Relaxed structures: CaYAsS

In CaYAsS, a fraction x of the As atoms was replaced by P. Every composition used one cell of 12 atoms with 3 of these sites, and the atoms and the lattice relaxed.

CaYAsS (R3m), relaxed in HSE06:
{"group": "R3m", "cell": {"a": 4.088, "c": 20.09}, "sites": [["As", "3a", 0, 0, 0.7537], ["Ca", "3a", 0, 0, 0.0004], ["S", "3a", 0, 0, 0.2466], ["Y", "3a", 0, 0, 0.4981]]}

CaYAsS (R3m), relaxed in PBEsol:
{"group": "R3m", "cell": {"a": 4.039, "c": 19.839}, "sites": [["As", "3a", 0, 0, 0.7533], ["Ca", "3a", 0, 0, 0.9998], ["S", "3a", 0, 0, 0.2471], ["Y", "3a", 0, 0, 0.4988]]}

CaYAsS (R3m), relaxed in r2SCAN+rVV10:
{"group": "R3m", "cell": {"a": 4.075, "c": 20.002}, "sites": [["As", "3a", 0, 0, 0.2466], ["Ca", "3a", 0, 0, 0.9999], ["S", "3a", 0, 0, 0.7528], ["Y", "3a", 0, 0, 0.5018]]}

CaYAsS (R3m), relaxed in HISS:
{"group": "R3m", "cell": {"a": 4.088, "c": 20.08}, "sites": [["As", "3a", 0, 0, 0.2462], ["Ca", "3a", 0, 0, 0.9994], ["S", "3a", 0, 0, 0.7535], ["Y", "3a", 0, 0, 0.502]]}

Ca3Y3As2PS3 (Cm), relaxed in PBEsol:
{"group": "Cm", "cell": {"a": 6.965, "b": 12.063, "c": 6.987, "beta": 109.41}, "sites": [["As", "4b", 0.2529, 0.1667, 0.2587], ["Ca", "2a", 0.4959, 0.5, 0.0013], ["Ca", "4b", 0.0025, 0.3356, 0.0007], ["P", "2a", 0.2547, 0.5, 0.2638], ["S", "2a", 0.2474, 0, 0.7413], ["S", "4b", 0.2469, 0.333, 0.7413], ["Y", "2a", 0.0021, 0.5, 0.4937], ["Y", "4b", 0.4961, 0.3354, 0.4943]]}

Ca3Y3As2PS3 (Cm), relaxed in r2SCAN:
{"group": "Cm", "cell": {"a": 7.052, "b": 12.215, "c": 7.075, "beta": 109.41}, "sites": [["As", "4b", 0.2469, 0.3332, 0.7405], ["Ca", "2a", 0.0033, 0, 0.9972], ["Ca", "4b", 0.4972, 0.1646, 0.9979], ["P", "2a", 0.2451, 0, 0.7356], ["S", "2a", 0.2527, 0.5, 0.2589], ["S", "4b", 0.2531, 0.1668, 0.2589], ["Y", "2a", 0.4987, 0, 0.5083], ["Y", "4b", 0.0046, 0.1646, 0.5076]]}

Ca3Y3As2PS3 (Cm), relaxed in r2SCAN+rVV10:
{"group": "Cm", "cell": {"a": 7.027, "b": 12.172, "c": 7.046, "beta": 109.42}, "sites": [["As", "4b", 0.253, 0.1668, 0.259], ["Ca", "2a", 0.4966, 0.5, 0.0023], ["Ca", "4b", 0.0026, 0.3354, 0.0016], ["P", "2a", 0.2547, 0.5, 0.2639], ["S", "2a", 0.2475, 0, 0.7416], ["S", "4b", 0.2471, 0.3331, 0.7416], ["Y", "2a", 0.0014, 0.5, 0.4922], ["Y", "4b", 0.4956, 0.3353, 0.4929]]}

Ca3Y3As2PS3 (Cm), relaxed in HISS:
{"group": "Cm", "cell": {"a": 7.047, "b": 12.206, "c": 7.07, "beta": 109.41}, "sites": [["As", "4b", 0.2533, 0.1668, 0.2602], ["Ca", "2a", 0.4967, 0.5, 0.0039], ["Ca", "4b", 0.0033, 0.3356, 0.0031], ["P", "2a", 0.2552, 0.5, 0.2653], ["S", "2a", 0.2469, 0, 0.7395], ["S", "4b", 0.2463, "1/3", 0.7395], ["Y", "2a", 0.0014, 0.5, 0.4913], ["Y", "4b", 0.4953, 0.3354, 0.4922]]}

Ca3Y3AsP2S3 (Cm), relaxed in PBEsol:
{"group": "Cm", "cell": {"a": 6.932, "b": 12.006, "c": 6.961, "beta": 109.38}, "sites": [["As", "2a", 0.0858, 0, 0.2575], ["Ca", "2a", 0.3387, 0, 0.0023], ["Ca", "4b", 0.3319, 0.331, 0.0027], ["P", "4b", 0.0876, 0.3334, 0.2626], ["S", "2a", 0.0802, 0.5, 0.7413], ["S", "4b", 0.0806, 0.1662, 0.7414], ["Y", "2a", 0.3266, 0.5, 0.4922], ["Y", "4b", 0.3326, 0.1687, 0.4917]]}

Ca3Y3AsP2S3 (Cm), relaxed in r2SCAN:
{"group": "Cm", "cell": {"a": 7.019, "b": 12.158, "c": 7.05, "beta": 109.38}, "sites": [["As", "2a", 0.0861, 0, 0.2584], ["Ca", "2a", 0.3387, 0, 0.0034], ["Ca", "4b", 0.3325, 0.3312, 0.004], ["P", "4b", 0.0878, 0.3334, 0.2632], ["S", "2a", 0.0801, 0.5, 0.7411], ["S", "4b", 0.0805, 0.1664, 0.7412], ["Y", "2a", 0.3261, 0.5, 0.4906], ["Y", "4b", 0.332, 0.1687, 0.4899]]}

Ca3Y3AsP2S3 (Cm), relaxed in r2SCAN+rVV10:
{"group": "Cm", "cell": {"a": 6.995, "b": 12.116, "c": 7.022, "beta": 109.39}, "sites": [["As", "2a", 0.0808, 0.5, 0.7421], ["Ca", "2a", 0.3282, 0, 0.997], ["Ca", "4b", 0.3343, 0.3312, 0.9965], ["P", "4b", 0.0791, 0.1666, 0.7373], ["S", "2a", 0.0864, 0, 0.2583], ["S", "4b", 0.086, 0.3336, 0.2583], ["Y", "2a", 0.3403, 0.5, 0.509], ["Y", "4b", 0.3345, 0.1686, 0.5096]]}

CaYPS (R3m), relaxed in r2SCAN+rVV10:
{"group": "R3m", "cell": {"a": 4.02, "c": 19.806}, "sites": [["Ca", "3a", 0, 0, 0.0016], ["P", "3a", 0, 0, 0.7538], ["S", "3a", 0, 0, 0.2473], ["Y", "3a", 0, 0, 0.4962]]}

CaYPS (R3m), relaxed in HISS:
{"group": "R3m", "cell": {"a": 4.028, "c": 19.862}, "sites": [["Ca", "3a", 0, 0, 0.9979], ["P", "3a", 0, 0, 0.2458], ["S", "3a", 0, 0, 0.7534], ["Y", "3a", 0, 0, 0.5041]]}
